Relaxed structures from a DFT study of interstitial C in BN (P63/mmc)

They can include metastable forms and reference structures, such as a clean host or a free molecule. Learned potentials proposed many of the starting structures, and made any amorphous part.

A periodic cell (B100CN100, charge -1, atomic moments summing to 0.5 μB), relaxed in r2SCAN+rVV10:
201
Lattice="12.5026 0 0 6.2513 10.8276 0 0 0 13.0573" pbc="T T T"
C 0.734 1.015 0.197
B 12.443 1.47 1.406
N 6.249 0.716 1.647
N 7.492 2.884 1.644
B 6.245 3.606 1.634
B 8.748 3.603 1.65
N 6.243 5.05 1.63
N 8.743 5.05 1.642
B 4.993 5.771 1.637
B 7.494 5.77 1.631
N 4.993 7.214 1.65
N 7.494 7.213 1.646
N 9.998 7.211 1.646
N 12.496 7.216 1.65
B 11.248 7.934 1.644
B 13.745 7.936 1.647
B 12.499 10.101 1.645
N 1.297 0.687 1.688
N 3.765 0.715 1.704
N 8.734 0.715 1.702
B 2.536 1.448 1.713
B 5.008 1.441 1.662
B 7.496 1.44 1.658
B 9.989 1.434 1.727
N 2.495 2.885 1.706
N 4.995 2.884 1.651
N 9.989 2.886 1.686
B 3.741 3.607 1.664
B 11.247 3.613 1.726
B 13.727 3.608 1.725
N 3.743 5.05 1.652
N 11.242 5.06 1.699
N 13.746 5.056 1.704
B 9.995 5.769 1.656
B 12.494 5.772 1.681
B 14.994 5.772 1.664
N 14.995 7.215 1.652
B 6.242 7.938 1.659
B 8.75 7.923 1.657
B 16.244 7.938 1.663
N 6.243 9.378 1.701
N 8.758 9.363 1.698
N 11.25 9.377 1.65
N 13.745 9.378 1.651
N 16.241 9.376 1.704
B 7.508 10.061 1.709
B 10.004 10.096 1.677
B 14.994 10.102 1.683
B 17.485 10.116 1.723
N 11.21 0.711 1.769
N 12.484 2.917 1.77
B 1.244 0.721 4.909
B 3.747 0.72 4.91
B 6.248 0.72 4.91
B 8.75 0.72 4.91
B 11.25 0.721 4.902
N 2.497 1.441 4.906
N 4.997 1.441 4.911
N 7.498 1.442 4.91
N 9.998 1.442 4.914
N 12.499 1.441 4.914
B 2.496 2.886 4.91
B 4.997 2.885 4.909
B 7.498 2.885 4.907
B 9.999 2.885 4.909
B 12.499 2.884 4.903
N 3.747 3.607 4.912
N 6.247 3.607 4.907
N 8.747 3.607 4.909
N 11.248 3.607 4.913
N 13.75 3.607 4.914
B 11.249 5.049 4.909
B 13.749 5.049 4.91
B 3.747 5.05 4.909
B 6.248 5.051 4.906
B 8.748 5.05 4.907
N 4.997 5.772 4.908
N 7.498 5.772 4.906
N 9.998 5.772 4.91
N 12.499 5.772 4.911
N 15 5.772 4.911
B 4.998 7.216 4.908
B 7.498 7.216 4.907
B 9.998 7.216 4.909
B 12.499 7.215 4.908
B 15 7.216 4.909
N 6.248 7.937 4.91
N 8.748 7.938 4.91
N 11.249 7.938 4.909
N 13.749 7.938 4.908
N 16.25 7.937 4.911
B 6.247 9.382 4.908
B 8.748 9.382 4.909
B 11.249 9.382 4.91
B 13.75 9.382 4.908
B 16.251 9.382 4.91
N 7.498 10.104 4.904
N 9.998 10.103 4.912
N 12.499 10.103 4.91
N 15 10.103 4.912
N 17.5 10.103 4.913
N 1.243 0.716 8.126
N 8.744 0.716 8.131
N 11.244 0.716 8.115
B 7.494 1.438 8.147
B 9.996 1.438 8.126
B 12.497 1.438 8.142
N 2.492 2.882 8.146
N 7.494 2.882 8.145
N 9.995 2.882 8.122
N 12.495 2.883 8.116
B 8.745 3.603 8.14
B 11.246 3.603 8.126
B 13.744 3.603 8.138
N 8.744 5.048 8.144
N 11.244 5.048 8.132
N 13.744 5.049 8.139
B 9.995 5.77 8.147
B 12.494 5.769 8.144
N 4.993 7.213 8.15
N 6.244 9.379 8.142
N 16.245 9.378 8.137
B 14.996 10.1 8.143
B 17.497 10.102 8.136
N 3.743 0.717 8.159
N 6.244 0.717 8.155
B 2.49 1.437 8.159
B 4.992 1.437 8.163
N 4.993 2.882 8.156
B 3.741 3.603 8.158
B 6.243 3.603 8.156
N 3.742 5.048 8.152
N 6.243 5.047 8.152
B 4.992 5.769 8.156
B 7.494 5.77 8.154
B 14.994 5.769 8.152
N 7.494 7.213 8.153
N 9.994 7.214 8.154
N 12.495 7.214 8.152
N 14.995 7.213 8.151
B 6.243 7.937 8.154
B 8.743 7.937 8.161
B 11.244 7.936 8.16
B 13.745 7.935 8.155
B 16.245 7.936 8.15
N 8.744 9.379 8.157
N 11.245 9.379 8.161
N 13.745 9.379 8.151
B 7.494 10.104 8.156
B 9.993 10.101 8.165
B 12.494 10.1 8.16
N 12.494 1.455 11.095
B 11.269 0.737 11.225
B 12.503 2.874 11.228
N 10.002 1.448 11.276
B 10.009 2.889 11.307
N 11.254 3.616 11.277
N 13.758 3.606 11.346
N 17.514 10.112 11.339
B 3.748 0.733 11.424
B 6.258 0.726 11.415
B 8.761 0.726 11.362
N 5.015 1.448 11.402
N 7.51 1.446 11.401
N 2.526 1.454 11.419
B 2.513 2.875 11.377
B 5.009 2.889 11.399
B 7.51 2.89 11.398
N 3.764 3.615 11.38
N 6.261 3.612 11.41
N 8.758 3.612 11.376
B 13.76 5.043 11.389
B 3.759 5.053 11.401
B 6.259 5.054 11.409
B 8.759 5.054 11.396
B 11.259 5.052 11.362
N 5.009 5.776 11.408
N 7.509 5.774 11.409
N 10.009 5.775 11.399
N 12.51 5.775 11.392
N 15.01 5.775 11.415
B 5.011 7.22 11.398
B 7.509 7.22 11.396
B 10.008 7.22 11.414
B 12.51 7.218 11.422
B 15.012 7.219 11.424
N 6.258 7.935 11.375
N 8.761 7.935 11.4
N 11.26 7.941 11.431
N 13.761 7.941 11.431
N 16.262 7.943 11.413
B 6.273 9.389 11.37
B 8.746 9.39 11.42
B 11.254 9.389 11.444
B 13.762 9.387 11.423
B 16.271 9.392 11.386
N 7.511 10.087 11.411
N 12.511 10.107 11.432
N 15.012 10.108 11.392
N 10.011 10.107 11.458
B 1.211 0.749 11.736

A periodic cell (B100CN100, charge +1, atomic moments summing to 0.6 μB), relaxed in r2SCAN+rVV10:
201
Lattice="12.5026 0 0 6.2513 10.8276 0 0 0 13.0573" pbc="T T T"
N 6.248 0.724 1.633
N 8.749 0.724 1.629
N 11.25 0.724 1.636
B 2.498 1.445 1.617
B 5 1.446 1.619
B 7.499 1.446 1.619
B 9.999 1.446 1.621
B 12.498 1.446 1.621
N 2.498 2.889 1.593
N 4.999 2.889 1.595
N 7.499 2.889 1.612
N 9.999 2.889 1.614
N 12.499 2.889 1.597
B 3.75 3.612 1.577
B 6.25 3.612 1.597
B 8.749 3.611 1.612
B 11.248 3.612 1.598
B 13.748 3.612 1.577
N 3.748 5.055 1.575
N 6.249 5.055 1.606
N 8.749 5.055 1.624
N 11.249 5.055 1.605
N 13.75 5.055 1.575
B 4.999 5.777 1.594
B 7.499 5.776 1.623
B 9.999 5.777 1.623
B 12.499 5.777 1.594
B 15 5.777 1.576
N 4.999 7.22 1.62
N 7.499 7.22 1.647
N 9.999 7.22 1.647
N 12.499 7.22 1.618
N 15 7.22 1.603
B 6.249 7.941 1.64
B 11.249 7.941 1.638
B 13.75 7.942 1.615
B 16.251 7.942 1.616
N 13.75 9.386 1.634
N 16.251 9.386 1.636
B 12.5 10.107 1.638
B 15 10.108 1.63
B 17.5 10.107 1.641
N 1.248 0.724 1.655
N 3.748 0.724 1.653
B 8.749 7.941 1.655
N 6.249 9.386 1.659
N 8.749 9.386 1.673
N 11.249 9.386 1.655
B 7.498 10.106 1.659
B 10 10.106 1.657
N 3.754 3.625 4.612
N 13.737 3.626 4.626
B 5.006 2.9 4.744
B 2.495 2.978 4.661
B 3.752 5.078 4.689
B 13.741 5.078 4.696
N 14.998 5.782 4.731
N 5 1.453 4.841
B 12.486 2.9 4.762
N 6.247 3.613 4.798
N 11.245 3.613 4.815
B 6.25 5.061 4.819
B 11.243 5.061 4.829
N 4.999 5.783 4.791
N 12.493 5.783 4.799
B 14.998 7.224 4.834
B 6.258 0.721 4.876
B 8.746 0.719 4.892
B 11.235 0.721 4.888
N 7.498 1.444 4.871
N 9.995 1.444 4.879
N 12.492 1.453 4.86
B 7.499 2.888 4.851
B 9.993 2.888 4.859
N 8.746 3.611 4.873
B 8.746 5.056 4.883
N 7.497 5.781 4.885
N 9.995 5.781 4.89
B 4.997 7.225 4.868
B 7.496 7.224 4.926
B 9.996 7.224 4.928
B 12.496 7.226 4.869
N 6.248 7.949 4.928
N 11.245 7.949 4.926
N 13.747 7.942 4.882
N 16.249 7.941 4.883
B 6.239 9.387 4.948
B 11.254 9.387 4.943
B 13.75 9.383 4.91
B 16.246 9.383 4.912
N 12.497 10.109 4.921
N 14.998 10.105 4.911
N 17.498 10.109 4.928
B 1.196 0.722 4.975
B 3.795 0.722 4.965
N 8.746 7.955 4.963
B 8.746 9.391 4.992
N 7.498 10.128 4.994
N 9.995 10.128 4.989
N 2.496 1.536 5.163
C 2.52 1.847 6.636
N 2.517 3.116 7.247
B 3.784 3.669 7.767
B 13.747 3.668 7.755
B 2.516 1.034 7.89
N 12.552 2.871 7.946
N 4.979 2.873 7.956
N 13.766 5.073 8.027
N 7.505 2.885 8.128
N 10.026 2.885 8.123
B 6.248 3.598 8.079
B 8.765 3.603 8.137
B 11.283 3.598 8.062
N 6.256 5.042 8.134
N 11.274 5.042 8.1
N 3.763 5.071 8.05
B 12.514 5.779 8.128
B 15.016 5.797 8.076
N 6.259 0.722 8.218
N 8.765 0.726 8.174
N 11.273 0.723 8.23
B 5 1.427 8.181
B 7.512 1.443 8.166
B 10.019 1.443 8.169
B 12.532 1.426 8.181
N 8.765 5.043 8.152
B 5.015 5.777 8.166
B 7.512 5.76 8.192
B 10.019 5.76 8.17
N 5.008 7.212 8.25
N 12.521 7.214 8.203
N 15.016 7.229 8.178
B 13.766 7.947 8.208
B 16.266 7.946 8.232
N 13.768 9.389 8.224
N 16.266 9.388 8.246
B 15.017 10.111 8.214
N 7.511 7.199 8.278
N 10.02 7.199 8.251
B 6.258 7.919 8.314
B 8.766 7.912 8.33
B 11.272 7.92 8.277
B 12.518 10.103 8.276
B 17.515 10.103 8.299
N 1.237 0.662 8.409
N 3.793 0.662 8.414
N 8.767 9.348 8.446
N 6.248 9.356 8.386
N 11.283 9.355 8.357
B 7.494 10.05 8.474
B 10.04 10.05 8.464
B 8.746 0.72 11.444
N 7.496 1.442 11.437
N 9.996 1.441 11.435
N 12.497 1.442 11.449
B 2.495 2.884 11.425
B 4.995 2.885 11.427
B 7.496 2.885 11.426
B 9.996 2.885 11.421
B 12.497 2.885 11.417
N 3.744 3.606 11.409
N 6.245 3.607 11.42
N 8.746 3.607 11.42
N 11.247 3.607 11.408
N 13.748 3.606 11.401
B 3.745 5.05 11.413
B 6.245 5.051 11.431
B 8.746 5.05 11.435
B 11.247 5.05 11.419
B 13.747 5.05 11.405
N 4.995 5.772 11.43
N 7.496 5.772 11.448
N 9.996 5.772 11.44
N 12.497 5.772 11.415
N 14.997 5.772 11.411
B 12.497 7.216 11.443
B 14.997 7.216 11.434
N 13.747 7.938 11.444
B 1.245 0.721 11.468
B 3.744 0.721 11.467
B 6.245 0.72 11.454
B 11.247 0.72 11.455
N 2.495 1.442 11.466
N 4.995 1.442 11.453
B 4.995 7.216 11.455
B 7.496 7.216 11.478
B 9.996 7.215 11.471
N 6.245 7.938 11.482
N 8.746 7.937 11.497
N 11.247 7.937 11.471
N 16.247 7.938 11.451
B 6.245 9.382 11.49
B 8.746 9.381 11.505
B 11.247 9.381 11.483
B 13.747 9.382 11.456
B 16.247 9.382 11.461
N 7.496 10.103 11.499
N 9.997 10.103 11.497
N 12.497 10.104 11.467
N 14.997 10.104 11.454
N 17.497 10.104 11.473

A periodic cell (B48CN48), relaxed in r2SCAN+rVV10:
97
Lattice="3.7508 -6.4965 6.5286 -7.5016 0 6.5286 -5.001 -8.662 0" pbc="T T T"
N -2.493 -5.768 1.385
N -1.234 -3.59 1.386
N -3.739 -7.929 1.539
B -2.489 -7.203 1.498
N -4.986 -5.762 1.539
B -3.734 -5.043 1.472
B -1.245 -5.036 1.457
N -3.734 -3.597 1.514
B -2.481 -2.876 1.481
B 0.011 -2.875 1.499
N 0.014 -1.431 1.544
B -3.737 -9.372 1.564
N -6.237 -7.929 1.59
B -4.987 -7.205 1.556
N -2.487 -1.432 1.555
B -1.236 -0.711 1.566
C -1.563 -4.853 3.91
B -6.252 -7.931 4.846
B -3.749 -7.942 4.847
N -7.505 -7.211 4.848
N -5.001 -7.215 4.843
N -2.5 -7.245 4.835
B -7.505 -5.768 4.845
B -2.506 -5.793 4.809
B -1.23 -3.578 4.833
B -3.744 -12.249 4.925
N -4.973 -11.525 4.891
N -2.492 -11.545 4.883
B -7.505 -10.092 4.908
B -4.996 -10.095 4.872
B -2.498 -10.102 4.866
N -8.757 -9.372 4.893
N -6.252 -9.373 4.859
N -3.746 -9.382 4.867
N -1.246 -9.384 4.866
B -8.755 -7.931 4.857
B -1.259 -7.947 4.89
B -5.009 -5.771 4.893
N -6.258 -5.046 4.877
B -6.255 -3.605 4.893
N -5.005 -2.879 4.942
B -5.003 -1.434 4.904
N 0.002 -7.215 4.964
N -3.772 -5.049 4.97
N 1.256 -5.044 4.985
B -3.762 -3.602 4.974
N -2.512 -2.864 4.986
B 0.054 -5.8 5.117
N -1.24 -5.057 5.363
B -2.484 -11.538 8.122
N -9.988 -10.093 8.118
N -2.485 -10.094 8.133
B -8.738 -9.369 8.127
B -1.233 -9.373 8.113
N -8.739 -7.925 8.091
N -6.24 -7.925 8.15
N -1.234 -7.928 8.15
B -7.49 -7.203 8.109
B 0.016 -7.206 8.149
N -7.492 -5.758 8.087
B -6.237 -5.039 8.116
N -6.239 -3.597 8.095
B -4.988 -2.874 8.13
B -3.735 -13.702 8.159
N -6.235 -12.256 8.201
N -3.736 -12.259 8.158
B -7.485 -11.535 8.172
B -4.986 -11.535 8.174
N -7.487 -10.09 8.157
N -4.986 -10.091 8.162
B -6.237 -9.369 8.156
B -3.734 -9.37 8.153
N -3.737 -7.926 8.166
B -4.987 -7.204 8.159
B -2.485 -7.205 8.173
N -4.987 -5.761 8.162
N -2.487 -5.762 8.203
N 0.014 -5.761 8.176
B -3.735 -5.038 8.174
B -1.238 -5.037 8.197
N -3.736 -3.594 8.164
B -7.502 -14.431 11.386
N -8.752 -13.708 11.397
N -6.254 -13.709 11.371
B -8.746 -12.263 11.393
B -6.249 -12.266 11.363
N -7.497 -11.544 11.37
N -5.002 -11.541 11.353
B -7.501 -10.104 11.38
B -4.999 -10.101 11.368
N -6.25 -9.38 11.374
N -3.75 -9.376 11.384
B -6.246 -7.944 11.424
B -3.75 -7.935 11.401
N -5.003 -7.212 11.423
N -2.502 -7.212 11.401
B -4.992 -5.771 11.441

A periodic cell (B48CN48, charge -2), relaxed in r2SCAN+rVV10:
97
Lattice="3.7508 -6.4965 6.5286 -7.5016 0 6.5286 -5.001 -8.662 0" pbc="T T T"
B -3.732 -9.39 1.644
N -6.231 -7.951 1.637
N -3.726 -7.951 1.633
B -4.982 -7.207 1.628
B -2.475 -7.231 1.637
N -4.962 -5.791 1.621
N -2.467 -5.794 1.636
B -3.728 -5.062 1.638
B -1.225 -5.066 1.647
N -3.719 -3.629 1.646
B -1.239 -0.728 1.649
N -1.224 -3.623 1.651
B -2.498 -2.91 1.651
B 0.018 -2.898 1.65
N -2.48 -1.456 1.656
N 0.022 -1.454 1.653
B -3.733 -12.259 4.901
N -4.986 -11.54 4.904
N -2.486 -11.544 4.866
B -7.487 -10.096 4.923
B -4.984 -10.094 4.907
B -2.486 -10.097 4.935
N -8.736 -9.373 4.932
N -6.237 -9.374 4.912
N -3.739 -9.374 4.877
N -1.233 -9.373 4.872
B -8.736 -7.93 4.918
B -6.236 -7.93 4.922
B -3.738 -7.935 4.911
B -1.237 -7.935 4.906
N -7.487 -7.21 4.93
N -4.987 -7.21 4.927
N -2.487 -7.209 4.908
N 0.014 -7.208 4.903
B -7.481 -5.763 4.941
B -4.993 -5.764 4.944
B -2.491 -5.766 4.915
B 0.014 -5.766 4.907
N -3.737 -5.043 4.931
N -1.237 -5.044 4.91
N 1.264 -5.044 4.896
B -6.237 -3.6 4.869
B -3.741 -3.597 4.942
B -1.235 -3.599 4.917
N -2.484 -2.878 4.934
B -4.986 -1.44 4.938
N -6.236 -5.05 4.998
N -4.979 -2.874 4.993
N -2.477 -10.108 7.428
B -3.734 -13.704 8.147
N -6.241 -12.283 8.138
N -3.744 -12.286 8.133
B -7.48 -11.559 8.15
B -4.979 -11.559 8.139
N -7.484 -10.117 8.148
N -4.993 -10.126 8.14
B -2.479 -11.468 8.236
N -9.983 -10.115 8.167
B -8.727 -9.396 8.164
B -6.21 -9.406 8.151
B -3.651 -9.44 8.244
N -8.725 -7.954 8.168
N -6.227 -7.951 8.171
N -3.727 -7.932 8.174
N -1.233 -7.933 8.182
B -7.468 -7.233 8.174
B -4.958 -7.237 8.17
B -2.48 -7.227 8.173
B 0.001 -7.235 8.173
N -7.473 -5.786 8.182
N -4.978 -5.78 8.173
N -2.482 -5.772 8.163
N 0.017 -5.783 8.153
B -6.224 -5.063 8.176
B -3.728 -5.06 8.165
B -1.229 -5.061 8.15
N -6.23 -3.617 8.185
N -3.734 -3.615 8.163
B -4.981 -2.896 8.169
B -1.312 -9.44 8.253
C -2.488 -10.123 9.063
B -7.489 -14.43 11.434
N -8.738 -13.706 11.424
N -6.237 -13.705 11.436
B -8.74 -12.26 11.426
B -6.235 -12.259 11.437
N -7.487 -11.54 11.428
B -7.489 -10.094 11.435
N -6.238 -9.372 11.449
B -6.237 -7.931 11.446
B -4.988 -5.767 11.435
N -4.985 -11.539 11.455
B -4.983 -10.092 11.466
N -3.743 -9.371 11.521
B -3.736 -7.937 11.467
N -4.987 -7.209 11.454
N -2.485 -7.209 11.454

A periodic cell (B100CN100, charge -2), relaxed in r2SCAN+rVV10:
201
Lattice="12.5026 0 0 6.2513 10.8276 0 0 0 13.0573" pbc="T T T"
N 1.249 0.723 1.642
N 3.75 0.724 1.648
N 6.251 0.723 1.644
N 8.751 0.723 1.637
N 11.251 0.723 1.635
B 2.501 1.444 1.643
B 4.998 1.444 1.645
B 7.499 1.445 1.64
B 10.001 1.445 1.635
B 12.503 1.445 1.638
N 2.5 2.89 1.644
N 5 2.89 1.645
N 7.5 2.889 1.639
N 10.001 2.889 1.635
N 12.502 2.889 1.637
B 3.75 3.61 1.643
B 6.249 3.61 1.641
B 8.75 3.611 1.636
B 11.252 3.611 1.635
B 13.753 3.61 1.639
N 3.75 5.055 1.638
N 6.25 5.055 1.638
N 8.751 5.055 1.635
N 11.252 5.055 1.634
N 13.752 5.055 1.636
B 5 5.776 1.637
B 7.5 5.777 1.636
B 10.001 5.777 1.635
B 12.502 5.777 1.635
B 15.002 5.776 1.636
N 5 7.22 1.634
N 7.5 7.22 1.636
N 10.001 7.22 1.637
N 12.502 7.22 1.636
N 15.002 7.22 1.634
B 6.25 7.942 1.635
B 8.751 7.944 1.638
B 11.251 7.944 1.638
B 13.752 7.942 1.635
B 16.252 7.942 1.634
N 6.25 9.386 1.636
N 8.75 9.386 1.642
N 11.252 9.386 1.643
N 13.752 9.386 1.637
N 16.252 9.386 1.633
B 7.501 10.108 1.64
B 10.001 10.109 1.643
B 12.501 10.108 1.642
B 15.002 10.107 1.635
B 17.503 10.107 1.635
B 1.253 0.728 4.9
B 3.749 0.725 4.939
B 6.244 0.728 4.899
B 8.748 0.727 4.906
B 11.252 0.727 4.906
N 2.495 1.449 4.862
N 5.002 1.449 4.86
N 7.5 1.448 4.892
N 10 1.448 4.899
N 12.499 1.448 4.892
B 2.499 2.885 4.902
B 4.999 2.885 4.901
B 7.499 2.89 4.903
B 10 2.891 4.905
B 12.501 2.89 4.903
N 3.749 3.612 4.899
N 6.25 3.613 4.893
N 8.75 3.613 4.897
N 11.249 3.613 4.897
N 13.749 3.613 4.893
B 3.749 5.052 4.911
B 6.25 5.054 4.907
B 8.75 5.056 4.905
B 11.25 5.056 4.905
B 13.75 5.054 4.907
N 4.999 5.778 4.902
N 7.5 5.778 4.899
N 10 5.777 4.895
N 12.5 5.778 4.898
N 15.001 5.778 4.902
B 5 7.221 4.908
B 7.502 7.223 4.905
B 10 7.223 4.899
B 12.498 7.223 4.904
B 15 7.221 4.908
N 6.25 7.944 4.899
N 8.75 7.942 4.888
N 11.25 7.942 4.888
N 13.75 7.944 4.899
N 16.251 7.944 4.901
B 6.253 9.39 4.907
B 8.754 9.39 4.897
B 11.245 9.39 4.896
B 13.747 9.39 4.908
B 16.251 9.389 4.907
N 7.5 10.11 4.894
N 10 10.105 4.856
N 12.5 10.11 4.894
N 15 10.11 4.9
N 17.502 10.11 4.899
N 3.757 0.711 7.406
N 1.241 0.696 8.134
N 6.268 0.696 8.149
N 11.254 0.705 8.144
B 12.526 1.416 8.142
N 2.508 2.89 8.148
B 13.778 3.584 8.148
N 13.758 5.042 8.149
N 3.755 5.051 8.149
N 7.502 7.204 8.142
N 10.006 7.207 8.149
N 12.51 7.204 8.145
B 6.254 7.926 8.144
B 8.754 7.949 8.138
B 11.258 7.95 8.142
B 13.758 7.926 8.149
N 6.244 9.363 8.136
N 8.739 9.364 8.13
N 11.273 9.364 8.137
N 13.768 9.364 8.145
B 7.505 10.091 8.134
B 12.507 10.091 8.145
B 17.507 10.09 8.145
N 8.758 0.705 8.15
B 2.582 1.383 8.224
B 4.926 1.383 8.231
B 7.485 1.416 8.152
B 10.006 1.425 8.152
N 5.001 2.89 8.154
N 7.504 2.872 8.161
N 10.006 2.873 8.158
N 12.508 2.872 8.153
B 3.755 3.595 8.152
B 6.234 3.584 8.154
B 8.747 3.59 8.16
B 11.264 3.59 8.158
N 6.254 5.042 8.152
N 8.755 5.039 8.157
N 11.257 5.039 8.156
B 5.004 5.761 8.152
B 7.502 5.763 8.151
B 10.006 5.77 8.155
B 12.51 5.763 8.151
B 15.008 5.761 8.152
N 5.003 7.205 8.152
N 15.009 7.206 8.154
B 16.257 7.926 8.154
N 16.257 9.367 8.152
B 15.007 10.091 8.15
B 10.005 10.182 8.22
C 3.751 0.703 9.041
B 3.749 0.725 11.414
B 8.748 0.727 11.427
B 11.252 0.727 11.425
N 10 1.448 11.43
B 7.499 2.89 11.438
B 10 2.891 11.425
B 12.502 2.89 11.436
N 8.751 3.613 11.435
N 11.249 3.613 11.434
B 3.749 5.051 11.425
B 6.25 5.054 11.427
B 8.751 5.056 11.425
B 11.25 5.056 11.424
B 13.75 5.054 11.426
N 4.999 5.777 11.429
N 7.5 5.778 11.43
N 10 5.777 11.434
N 12.5 5.778 11.429
N 15.001 5.777 11.428
B 5 7.221 11.418
B 7.502 7.223 11.426
B 10 7.223 11.436
B 12.498 7.223 11.426
B 15 7.221 11.418
N 6.25 7.944 11.428
N 13.75 7.944 11.428
N 16.251 7.944 11.423
B 6.254 9.39 11.424
B 13.746 9.39 11.425
B 16.252 9.389 11.417
N 15.001 10.11 11.428
N 17.502 10.11 11.427
B 1.254 0.729 11.463
B 6.243 0.729 11.465
N 7.501 1.448 11.454
N 12.499 1.448 11.451
N 2.493 1.451 11.528
N 5.005 1.451 11.53
B 2.498 2.884 11.463
B 5 2.884 11.465
N 3.749 3.611 11.455
N 6.251 3.613 11.454
N 13.749 3.613 11.452
N 8.75 7.942 11.452
N 11.25 7.942 11.452
B 8.756 9.391 11.465
B 11.244 9.391 11.466
N 7.501 10.11 11.454
N 10 10.102 11.533
N 12.499 10.11 11.456

A periodic cell (B48CN48, charge -2), relaxed in r2SCAN+rVV10:
97
Lattice="3.7508 -6.4965 6.5286 -7.5016 0 6.5286 -5.001 -8.662 0" pbc="T T T"
B -3.785 -9.358 1.632
N -6.285 -7.913 1.641
B -0.027 -2.865 1.64
B -1.283 -0.688 1.649
N -3.783 -7.917 1.653
B -5.037 -7.173 1.685
B -2.532 -7.197 1.652
N -2.526 -5.756 1.673
B -3.792 -5.038 1.708
B -1.277 -5.034 1.659
N -3.76 -3.59 1.673
N -1.272 -3.59 1.672
B -2.526 -2.867 1.672
N -2.526 -1.42 1.654
N -0.031 -1.419 1.651
N -5.034 -5.751 1.759
B -6.225 -3.589 4.389
B -3.741 -3.587 4.849
N -4.955 -2.86 4.794
B -3.732 -12.264 4.896
N -4.981 -11.543 4.883
N -2.482 -11.544 4.873
B -7.481 -10.096 4.905
B -4.982 -10.098 4.909
B -2.484 -10.1 4.9
N -8.725 -9.369 4.914
N -6.23 -9.376 4.911
N -3.732 -9.379 4.888
N -1.233 -9.375 4.887
B -8.727 -7.929 4.921
B -6.231 -7.931 4.936
B -3.74 -7.936 4.921
B -1.238 -7.932 4.904
N -7.48 -7.21 4.95
N -4.981 -7.214 4.949
N -2.487 -7.211 4.902
N 0.013 -7.211 4.91
B -7.46 -5.754 4.913
B -4.999 -5.758 4.9
B -2.493 -5.764 4.884
B 0.014 -5.768 4.898
N -6.226 -5.051 4.894
N -3.731 -5.042 4.857
N -1.234 -5.046 4.882
N 1.265 -5.047 4.893
B -1.232 -3.6 4.891
N -2.473 -2.876 4.897
B -4.976 -1.445 4.855
N -2.454 -10.049 7.69
N -6.309 -12.269 8.017
N -3.815 -12.268 7.981
B -5.053 -11.54 7.987
N -5.064 -10.106 7.976
B -3.793 -13.678 8.083
B -7.545 -11.537 8.06
N -10.04 -10.087 8.132
N -7.548 -10.094 8.068
B -8.787 -9.369 8.118
B -6.277 -9.385 8.061
B -1.261 -9.354 8.082
N -2.544 -5.763 8.141
N -0.04 -5.757 8.106
B -3.79 -5.041 8.137
B -1.295 -5.043 8.087
N -3.794 -3.596 8.107
B -5.038 -2.871 8.122
N -8.785 -7.924 8.152
N -6.286 -7.931 8.157
N -1.277 -7.904 8.183
B -7.526 -7.208 8.161
B -5.019 -7.219 8.197
B -2.552 -7.213 8.2
B -0.035 -7.195 8.171
N -7.53 -5.76 8.177
N -5.036 -5.763 8.166
B -6.28 -5.037 8.154
N -6.284 -3.592 8.163
B -2.587 -11.469 8.328
B -3.755 -9.444 8.333
N -3.788 -7.93 8.266
C -2.82 -10.249 9.299
B -7.48 -14.435 11.417
N -8.734 -13.707 11.428
N -6.231 -13.704 11.428
B -8.733 -12.264 11.424
B -6.221 -12.258 11.425
N -7.482 -11.542 11.425
N -4.979 -11.537 11.426
B -7.483 -10.097 11.438
B -4.964 -10.083 11.45
N -3.738 -9.366 11.448
B -3.736 -7.95 11.437
N -2.482 -7.208 11.395
B -4.985 -5.769 11.445
N -6.239 -9.374 11.474
B -6.234 -7.934 11.465
N -4.989 -7.206 11.482
